Relaxed structures: TaSe2

In TaSe2, one Ta atom in 8 was replaced by Mg, Sn or Pt. All runs used one cell of 24 atoms, in which the atoms and the lattice relaxed.

Mg substituting for Ta in TaSe2 (P63/mmc), 1 in 8, relaxed in r2SCAN+D3(BJ):
{"group": "P-6m2", "cell": {"a": 6.939, "c": 13.021}, "sites": [["Mg", "1a", 0, 0, 0], ["Se", "2g", 0, 0, 0.3778], ["Se", "2i", "2/3", "1/3", 0.1217], ["Se", "6n", 0.1715, 0.3429, 0.1314], ["Se", "6n", 0.5017, 0.0033, 0.3715], ["Ta", "1f", "2/3", "1/3", 0.5], ["Ta", "3j", 0.0212, 0.5106, 0], ["Ta", "3k", 0.1741, 0.3483, 0.5]]}

Sn substituting for Ta in TaSe2 (P63/mmc), 1 in 8, relaxed in r2SCAN+D3(BJ):
{"group": "P-6m2", "cell": {"a": 6.975, "c": 12.979}, "sites": [["Se", "2g", 0, 0, 0.3733], ["Se", "2i", "2/3", "1/3", 0.1223], ["Se", "6n", 0.1739, 0.3478, 0.1333], ["Se", "6n", 0.5002, 0.0003, 0.373], ["Sn", "1a", 0, 0, 0], ["Ta", "1f", "2/3", "1/3", 0.5], ["Ta", "3j", 0.0193, 0.5097, 0], ["Ta", "3k", 0.167, 0.334, 0.5]]}

Sn substituting for Ta in TaSe2 (P63/mmc), 1 in 8, relaxed in rVV10:
{"group": "P-6m2", "cell": {"a": 7.09, "c": 13.048}, "sites": [["Se", "2g", 0, 0, 0.3714], ["Se", "2i", "2/3", "1/3", 0.1238], ["Se", "6n", 0.1762, 0.3524, 0.1356], ["Se", "6n", 0.5002, 0.0004, 0.3714], ["Sn", "1a", 0, 0, 0], ["Ta", "1f", "2/3", "1/3", 0.5], ["Ta", "3j", 0.0182, 0.5091, 0], ["Ta", "3k", 0.1669, 0.3338, 0.5]]}

Pt substituting for Ta in TaSe2 (P63/mmc), 1 in 8, relaxed in r2SCAN+D3(BJ):
{"group": "P-6m2", "cell": {"a": 6.856, "c": 12.961}, "sites": [["Pt", "1a", 0, 0, 0], ["Se", "2g", 0, 0, 0.3761], ["Se", "2i", "2/3", "1/3", 0.1256], ["Se", "6n", 0.1686, 0.3371, 0.1304], ["Se", "6n", 0.5013, 0.0026, 0.3701], ["Ta", "1f", "2/3", "1/3", 0.5], ["Ta", "3j", 0.0127, 0.5064, 0], ["Ta", "3k", 0.1733, 0.3466, 0.5]]}
